Relaxed structures: Ag2CdSnS2Se2

One point defect at a time was put into Ag2CdSnS2Se2: Ag vacancy; S-on-Sn antisite; Sn interstitial. The perfect cell has 32 atoms. Its lattice was held, and the atoms relaxed.

A neutral Ag vacancy in Ag2CdSnS2Se2 (C2), 32-atom cell, relaxed in r2SCAN:
31
Lattice="-2.5625 5.853 5.2884 -2.5625 -5.853 5.2884 13.4999 0 0.101" pbc="T T T"
Cd 6.646 0.017 0.079
S 0.709 1.332 1.993
S 7.366 -1.518 2.059
Sn -1.235 0.078 2.65
Sn 5.436 -2.893 2.705
S 3.552 -1.487 3.199
S 10.341 1.446 3.419
Ag 1.388 2.965 3.788
Ag 1.657 -2.989 3.927
Ag 8.289 0.014 3.859
Se -0.483 -1.432 4.592
Se 6.245 1.544 4.644
Se 6.228 -4.358 4.663
Se -0.452 4.634 4.712
Cd 4.163 -0.076 5.224
Cd -2.526 -3.017 5.343
Cd -2.462 2.992 5.287
Se 2.141 1.529 5.986
Se 1.964 -4.428 6.129
Se 8.899 -1.409 6.065
Se 8.883 4.466 6.086
Ag 0.099 -0.003 6.786
Ag 6.84 -2.934 6.862
Ag 6.842 2.928 6.86
S 4.785 -1.508 7.303
S -1.919 1.454 7.3
Sn 2.866 -2.896 7.94
Sn -3.804 0.027 7.94
S 0.966 -1.514 8.638
S 7.76 1.407 8.657
Ag 5.723 -0.026 9.143

A neutral Ag vacancy in Ag2CdSnS2Se2 (C2), 32-atom cell, relaxed in PBEsol:
31
Lattice="-2.55 5.8158 5.2648 -2.55 -5.8158 5.2648 13.2481 0 0.0106" pbc="T T T"
Cd 6.508 0.021 0.027
S 7.254 -1.488 1.999
S 0.737 1.33 1.979
Sn 5.315 -2.875 2.644
Sn -1.223 0.083 2.638
S 3.419 -1.469 3.132
S 10.089 1.452 3.324
Ag 8.102 0.017 3.79
Ag 1.299 2.958 3.75
Ag 1.622 -2.991 3.91
Se 6.103 -4.35 4.608
Se -0.467 -1.445 4.579
Se 6.114 1.523 4.595
Se -0.436 4.632 4.73
Cd 4.044 -0.091 5.154
Cd -2.511 -2.998 5.327
Cd -2.431 2.976 5.259
Se 8.67 -1.41 5.939
Se 2.036 1.514 5.887
Se 8.66 4.426 5.95
Se 1.824 -4.438 6.057
Ag 0.061 -0.009 6.717
Ag 6.672 -2.924 6.751
Ag 6.674 2.917 6.752
S 4.684 -1.493 7.218
S -1.878 1.464 7.262
Sn 2.748 -2.88 7.854
Sn -3.775 0.036 7.907
S 7.52 1.416 8.535
S 0.837 -1.495 8.559
Ag 5.558 -0.028 9.036

A neutral S-on-Sn antisite in Ag2CdSnS2Se2 (C2), 32-atom cell, relaxed in r2SCAN:
32
Lattice="-2.5625 5.853 5.2884 -2.5625 -5.853 5.2884 13.4999 0 0.101" pbc="T T T"
Ag 2.651 0.064 1.341
S 0.606 1.411 1.964
S 7.123 -1.332 2.213
Sn -1.281 0.034 2.644
S 5.469 -2.524 2.695
S 3.815 -1.332 3.176
S 10.331 1.411 3.426
Ag 1.825 -2.831 3.668
Ag 1.621 2.704 3.931
Ag 8.286 0.064 4.048
Se -0.425 -1.511 4.497
Se -0.477 4.391 4.547
Se 6.391 -4.478 4.601
Se 6.228 1.637 4.712
Cd 4.232 -5.737 5.241
Cd 10.928 -2.949 5.345
Cd -2.554 2.904 5.333
Cd 4.142 0.116 5.437
Se 2.147 -4.216 5.966
Se 8.852 -1.462 6.131
Se 1.984 1.375 6.077
Se 8.8 4.343 6.181
Ag 6.754 -3.149 6.747
Ag -0.002 -0.21 6.74
Ag 6.549 3.022 7.01
S 4.852 -1.537 7.297
S -1.898 1.394 7.313
Sn -3.844 0.053 7.933
Sn 2.906 -2.825 7.983
S 0.96 -1.537 8.669
S 7.71 1.394 8.653
Ag 5.814 -0.21 9.226

A neutral S-on-Sn antisite in Ag2CdSnS2Se2 (C2), 32-atom cell, relaxed in PBEsol:
32
Lattice="-2.55 5.8158 5.2648 -2.55 -5.8158 5.2648 13.2481 0 0.0106" pbc="T T T"
Ag 2.575 0.04 1.325
S 0.635 1.432 1.979
S 7.037 -1.34 2.146
S 5.349 -2.546 2.638
Sn -1.275 0.053 2.632
S 3.661 -1.34 3.13
S 10.063 1.432 3.296
Ag 1.752 -2.828 3.663
Ag 1.575 2.709 3.936
Ag 8.124 0.04 3.95
Se 6.237 -4.435 4.487
Se -0.412 -1.491 4.496
Se -0.479 4.346 4.539
Se 6.112 1.593 4.651
Cd 4.122 -5.728 5.203
Cd -2.536 -2.928 5.236
Cd 4.026 0.088 5.338
Cd -2.564 2.888 5.293
Se 2.036 -4.223 5.89
Se 8.627 -1.469 6.001
Se 8.56 4.325 6.044
Se 1.911 1.381 6.053
Ag 6.573 -3.107 6.604
Ag -0.059 -0.188 6.699
Ag 6.396 2.988 6.878
S 4.751 -1.515 7.215
S -1.878 1.416 7.269
Sn 2.799 -2.815 7.903
Sn -3.825 0.06 7.897
S 7.476 1.416 8.536
S 0.847 -1.515 8.59
Ag 5.657 -0.188 9.106

A neutral Sn interstitial in Ag2CdSnS2Se2 (C2), 32-atom cell, relaxed in r2SCAN:
33
Lattice="-2.5625 5.853 5.2884 -2.5625 -5.853 5.2884 13.4999 0 0.101" pbc="T T T"
Cd 6.972 0.024 0.161
Se 10.949 -0.927 1.197
Ag 2.795 0.26 1.618
Sn 0.054 -1.133 1.951
S 7.401 -1.573 2.078
S 0.589 1.481 2.064
Sn 5.432 -2.828 2.722
S 3.54 -1.453 3.384
S 10.104 1.525 3.438
Ag 1.678 3.086 3.734
Ag 1.555 -3.059 3.87
Ag 8.439 -0.301 3.946
Sn -1.022 1.538 4.403
Se 6.359 -4.283 4.588
Se 6.329 1.46 4.569
Se -0.447 -1.346 4.705
Se -0.392 4.57 4.665
Cd 9.075 3 5.005
Cd -2.43 -2.964 5.275
Cd 4.151 0.073 5.36
Se 2.312 -4.298 6.046
Se 2.098 1.603 6.039
Se 8.956 -1.508 6.175
Ag 6.791 -2.912 6.775
Ag 6.785 2.713 6.862
Ag 0.077 0.032 7.052
S -2.007 1.5 7.205
S 4.866 -1.388 7.35
Sn 3.01 -2.813 7.985
Sn -3.738 0.007 7.957
S 1.172 -1.437 8.732
S 7.835 1.373 8.697
Ag 5.876 -0.09 9.27

A neutral Sn interstitial in Ag2CdSnS2Se2 (C2), 32-atom cell, relaxed in PBEsol:
33
Lattice="-2.55 5.8158 5.2648 -2.55 -5.8158 5.2648 13.2481 0 0.0106" pbc="T T T"
Cd 6.848 0.004 0.129
Se 10.715 -0.862 1.125
Ag 2.757 0.207 1.581
Sn 0.085 -1.135 1.944
S 7.318 -1.568 2.029
S 0.633 1.491 2.047
Sn 5.332 -2.805 2.686
S 3.419 -1.441 3.348
S 9.847 1.524 3.318
Ag 1.497 -3.028 3.829
Ag 1.575 3.086 3.761
Ag 8.256 -0.272 3.892
Sn -1.006 1.504 4.359
Se 6.254 -4.301 4.532
Se 6.189 1.412 4.5
Se -0.447 -1.358 4.7
Se -0.475 4.52 4.67
Cd 8.94 3.031 4.922
Cd -2.428 -2.967 5.239
Cd 4.028 0.076 5.305
Se 2.206 -4.296 5.95
Se 8.706 -1.543 6.048
Se 1.994 1.599 5.966
Ag 6.555 -2.906 6.661
Ag 6.674 2.736 6.677
Ag 0.047 0.057 6.958
S -1.995 1.517 7.154
S 4.734 -1.367 7.278
Sn 2.869 -2.8 7.908
Sn -3.732 0.009 7.899
S 7.587 1.387 8.539
S 1.026 -1.406 8.655
Ag 5.735 -0.112 9.17
